Relaxed structures: Sr2ZrNbO6

Hydrostatic pressure was applied to Sr2ZrNbO6. The atoms and the lattice relaxed at each pressure.

Sr2ZrNbO6 (P4/mmm), unstable to distortion according to a learned potential, relaxed in r2SCAN (VASP):
{"group": "P4/mmm", "cell": {"a": 4.093, "c": 8.2}, "sites": [["Nb", "1a", 0, 0, 0], ["O", "2e", 0, 0.5, 0.5], ["O", "2f", 0, 0.5, 0], ["O", "2g", 0, 0, 0.2448], ["Sr", "2h", 0.5, 0.5, 0.2477], ["Zr", "1b", 0, 0, 0.5]]}

Sr2ZrNbO6 (P4/mmm), unstable to distortion according to a learned potential, relaxed in revPBE (SIESTA):
{"group": "P4/mmm", "cell": {"a": 4.141, "c": 8.293}, "sites": [["Nb", "1a", 0, 0, 0], ["O", "2e", 0, 0.5, 0.5], ["O", "2f", 0, 0.5, 0], ["O", "2g", 0, 0, 0.2448], ["Sr", "2h", 0.5, 0.5, 0.2472], ["Zr", "1b", 0, 0, 0.5]]}

Sr2ZrNbO6 (P4/mmm), at 4 GPa, relaxed in r2SCAN (VASP):
{"group": "P4/mmm", "cell": {"a": 4.064, "c": 8.142}, "sites": [["Nb", "1a", 0, 0, 0], ["O", "2e", 0, 0.5, 0.5], ["O", "2f", 0, 0.5, 0], ["O", "2g", 0, 0, 0.245], ["Sr", "2h", 0.5, 0.5, 0.2481], ["Zr", "1b", 0, 0, 0.5]]}

Sr2ZrNbO6 (P4/mmm), at 4 GPa, relaxed in revPBE (SIESTA):
{"group": "P4/mmm", "cell": {"a": 4.107, "c": 8.225}, "sites": [["Nb", "1a", 0, 0, 0], ["O", "2e", 0, 0.5, 0.5], ["O", "2f", 0, 0.5, 0], ["O", "2g", 0, 0, 0.2451], ["Sr", "2h", 0.5, 0.5, 0.2477], ["Zr", "1b", 0, 0, 0.5]]}

Sr2ZrNbO6 (P4/mmm), at 8 GPa, relaxed in r2SCAN (VASP):
{"group": "P4/mmm", "cell": {"a": 4.037, "c": 8.088}, "sites": [["Nb", "1a", 0, 0, 0], ["O", "2e", 0, 0.5, 0.5], ["O", "2f", 0, 0.5, 0], ["O", "2g", 0, 0, 0.2452], ["Sr", "2h", 0.5, 0.5, 0.2485], ["Zr", "1b", 0, 0, 0.5]]}

Sr2ZrNbO6 (P4/mmm), at 8 GPa, relaxed in revPBE (SIESTA):
{"group": "P4/mmm", "cell": {"a": 4.076, "c": 8.166}, "sites": [["Nb", "1a", 0, 0, 0], ["O", "2e", 0, 0.5, 0.5], ["O", "2f", 0, 0.5, 0], ["O", "2g", 0, 0, 0.2452], ["Sr", "2h", 0.5, 0.5, 0.248], ["Zr", "1b", 0, 0, 0.5]]}

Sr2ZrNbO6 (P4/mmm), at 16 GPa, relaxed in r2SCAN (VASP):
{"group": "P4/mmm", "cell": {"a": 3.989, "c": 7.994}, "sites": [["Nb", "1a", 0, 0, 0], ["O", "2e", 0, 0.5, 0.5], ["O", "2f", 0, 0.5, 0], ["O", "2g", 0, 0, 0.2454], ["Sr", "2h", 0.5, 0.5, 0.249], ["Zr", "1b", 0, 0, 0.5]]}

Sr2ZrNbO6 (P4/mmm), at 16 GPa, relaxed in PBE (VASP):
{"group": "P4/mmm", "cell": {"a": 4.005, "c": 8.025}, "sites": [["Nb", "1a", 0, 0, 0], ["O", "2e", 0, 0.5, 0.5], ["O", "2f", 0, 0.5, 0], ["O", "2g", 0, 0, 0.2453], ["Sr", "2h", 0.5, 0.5, 0.2492], ["Zr", "1b", 0, 0, 0.5]]}

Sr2ZrNbO6 (P4/mmm), at 16 GPa, relaxed in revPBE (SIESTA):
{"group": "P4/mmm", "cell": {"a": 4.024, "c": 8.059}, "sites": [["Nb", "1a", 0, 0, 0], ["O", "2e", 0, 0.5, 0.5], ["O", "2f", 0, 0.5, 0], ["O", "2g", 0, 0, 0.2455], ["Sr", "2h", 0.5, 0.5, 0.2487], ["Zr", "1b", 0, 0, 0.5]]}
